Relaxed structures: Sc3AlN4

One point defect at a time was put into Sc3AlN4: Al vacancy; Sc vacancy (site 2 of 2); H interstitial. The perfect cell has 32 atoms. Its lattice was held, and the atoms relaxed.

A neutral Al vacancy in Sc3AlN4 (I4/mmm), 32-atom cell, spin-polarized, relaxed in PBE (VASP):
{"group": "I4/mmm", "cell": {"a": 6.3, "c": 17.549}, "sites": [["Al", "2a", 0, 0, 0], ["Al", "4d", 0, 0.5, 0.25], ["N", "4e", 0, 0, 0.1246], ["N", "4e", 0, 0, 0.3691], ["N", "8f", 0.25, 0.25, 0.25], ["N", "8g", 0, 0.5, 0.1294], ["N", "8h", 0.2275, 0.2275, 0], ["Sc", "4c", 0, 0.5, 0], ["Sc", "4e", 0, 0, 0.2475], ["Sc", "16m", 0.2467, 0.2467, 0.3763]]}

A neutral Sc vacancy (site 2 of 2) in Sc3AlN4 (I4/mmm), 32-atom cell, spin-polarized, relaxed in PBE (VASP):
{"group": "I4/mmm", "cell": {"a": 6.3, "c": 17.549}, "sites": [["Al", "4c", 0, 0.5, 0], ["Al", "4e", 0, 0, 0.2527], ["N", "4e", 0, 0, 0.1401], ["N", "4e", 0, 0, 0.3685], ["N", "8f", 0.25, 0.25, 0.25], ["N", "8g", 0, 0.5, 0.1189], ["N", "8h", 0.2393, 0.2393, 0.5], ["Sc", "2b", 0, 0, 0.5], ["Sc", "4d", 0, 0.5, 0.25], ["Sc", "16m", 0.2439, 0.2439, 0.1223]]}

A neutral H interstitial in Sc3AlN4 (I4/mmm), 32-atom cell, relaxed in PBE (VASP):
33
Lattice="-4.4547 -4.4547 0 -4.4547 4.4547 0 -4.4547 0 -8.7746" pbc="T T T"
N -11.122 0.037 -8.76
Sc -8.878 0.073 -8.762
N -6.663 0.257 -8.758
N -8.959 2.302 -8.759
Sc -8.909 -4.423 -8.743
N -8.636 -2.133 -8.729
Al -6.998 2.299 -8.722
N -6.665 -2.155 -6.687
N -6.68 2.317 -6.686
Sc -11.12 0.064 -6.554
Sc -6.669 0.082 -6.573
Sc -8.887 -2.152 -6.533
N -8.895 0.072 -6.47
N -4.445 0.077 -6.471
Sc -8.922 2.3 -6.524
N -6.673 -4.371 -4.371
Sc -6.664 -2.151 -4.378
N -8.885 -2.149 -4.378
N -4.43 -2.142 -4.38
Al -8.866 0.064 -4.379
N -6.681 0.077 -4.38
Al -4.409 0.086 -4.381
Sc -6.65 2.303 -4.387
Sc -4.375 -2.134 -2.283
N -8.882 0.084 -2.273
N -4.422 0.076 -2.281
Sc -6.652 0.054 -2.194
Sc -2.187 0.1 -2.173
Sc -4.449 2.303 -2.218
N -6.638 2.301 -2.085
N -6.644 -2.135 -2.044
H -5.071 -2.431 -0.396
Al -6.615 2.14 -0.005
